Computed properties of Ca2In4SO7 (R3m)

Ca2In4SO7 was built from CaIn2O4 (Fd-3m) by replacing 12.5% of the O by S in an ordered pattern.

How was it computed?
r2SCAN: meta-GGA DFT, gave the structure
HSE06: hybrid DFT, at the r2SCAN geometry
PBEsol: plane-wave DFT, relaxed for itself

Computing times, on virtual CPUs of a shared AMD EPYC server
Method | k-points | One run
r2SCAN | 5×5×5 | 64 s on 1 CPU
PBEsol | 5×5×5 | 43 s on 1 CPU
r2SCAN+D3(BJ)-ATM | 5×5×5 | 46 s on 1 CPU
HSE06 | 3×3×3 | 92 s on 1 CPU
DSH+SOC | 3×3×3 | 8.5 min on 4 CPUs
One run is the wall time to compute the 14-atom cell from scratch, at fixed geometry with those k-points, plus any analysis of its bands, orbitals and charges, which differs between methods. One run of DSH+SOC leaves out the run for its permittivity. Semilocal runs correct the energies, forces and stresses of HSE06 for a coarse k-mesh, and a single run's time leaves them out.

The formation energy's elemental references include the S8 molecule. The HSE06 k-mesh is coarse, which can put its gap about 0.05 eV off.

Where are the atoms?
The crystal is trigonal (R3m). Its primitive cell in fractional coordinates:
a, b, c = 6.674, 6.674, 6.674 Å; α, β, γ = 60.13°, 60.13°, 60.13°
S 0.8667 0.8667 0.8667
O 0.3648 0.3648 0.3648
O 0.9226 0.3719 0.3719
O 0.3243 0.8989 0.8989
O 0.8989 0.8989 0.3243
O 0.3719 0.3719 0.9226
O 0.3719 0.9226 0.3719
O 0.8989 0.3243 0.8989
Ca 0.7065 0.7065 0.7065
Ca 0.4998 0.4998 0.4998
In 0.1318 0.1318 0.1318
In 0.6258 0.133 0.133
In 0.133 0.133 0.6258
In 0.133 0.6258 0.133

What does the calculation predict?
Property | Method and value
Band gap (eV) | r2SCAN gives 2.00, HSE06 gives 2.68, PBEsol gives 1.44
Formation energy (eV/atom) | r2SCAN gives −2.071, PBEsol gives −1.884
Volume per atom (Å³) | r2SCAN gives 15.06, PBEsol gives 14.97
Mean static permittivity | r2SCAN gives 11.3, PBEsol gives 12.1

In r2SCAN the gap is direct; the valence edge is mainly S p and O p. The hybrid DSH+SOC in a DFT program disagrees on the band gap, giving 3.61 eV.

What is known of its stability?
At 0 K, r2SCAN finds no imaginary vibration at the zone centre. Its r2SCAN energy of mixing from CaIn2O4 and CaIn2S4 in the Fd-3m structure is +47 meV/atom.